Computed properties of MgGeC2N4 (C2/m)

This crystal was modelled from MgSnC2N4 (C2/m; itself made from SnCN2 by substitution) by replacing Sn by Ge.

We optimised the atoms and lattice with plane-wave PBE in VASP, keeping the symmetry. We then ran the hybrid HSE06@PBE (GPAW) on the result. For comparison we relaxed it with the machine-learned potential PET-OMAD-S.

Computing times, on virtual CPUs of a shared server
Method | k-points | One run
PBE (VASP) | 8×8×4 | not given
HSE06@PBE (GPAW) | 4×4×2 | 1.9 min on 2 CPUs
PET-OMAD-S | n/a | under 1 s on 1 CPU
One run is the wall time to compute the 8-atom cell from scratch, at fixed geometry with those k-points, plus any analysis of its bands, orbitals and charges, which differs between methods.

A machine-learned potential finds that this structure, once disturbed, distorts and gains at least 43 meV per atom. The formation energy's elemental references include diamond-cubic C.

Property | Method and value
Band gap (eV) | PBE gives 0.99, HSE06@PBE gives 1.62
Formation energy (eV/atom) | PBE gives −0.185, PET-OMAD-S gives −0.211
Volume per atom (Å³) | PBE gives 12.42, PET-OMAD-S gives 12.04
Bulk modulus (GPa) | PET-OMAD-S gives 95
Harmonic-mean electron mass (m_e) | PBE gives 0.378
Harmonic-mean hole mass (m_e) | PBE gives 0.39

In PBE the gap is indirect; the valence edge is mainly N p and Ge s; the conduction edge is mainly Ge p and N s.

At 0 K, PET-OMAD-S finds it unstable, with imaginary vibration at the zone centre (down to 33i cm⁻¹).

The crystal is monoclinic, C2/m (No. 12), with a = 9.853 Å, b = 3.416 Å, c = 6.024 Å, β = 101.5°. Its sites are C 4i (0.247, 0, 0.729); N 4i (0.119, 0, 0.691), 4i (0.624, 0, 0.233); Mg 2d (0, 1/2, 1/2); Ge 2a (0, 0, 0). Mg has 6 N at 2.21 to 2.26 Å; Ge has 6 N at 2.39 Å.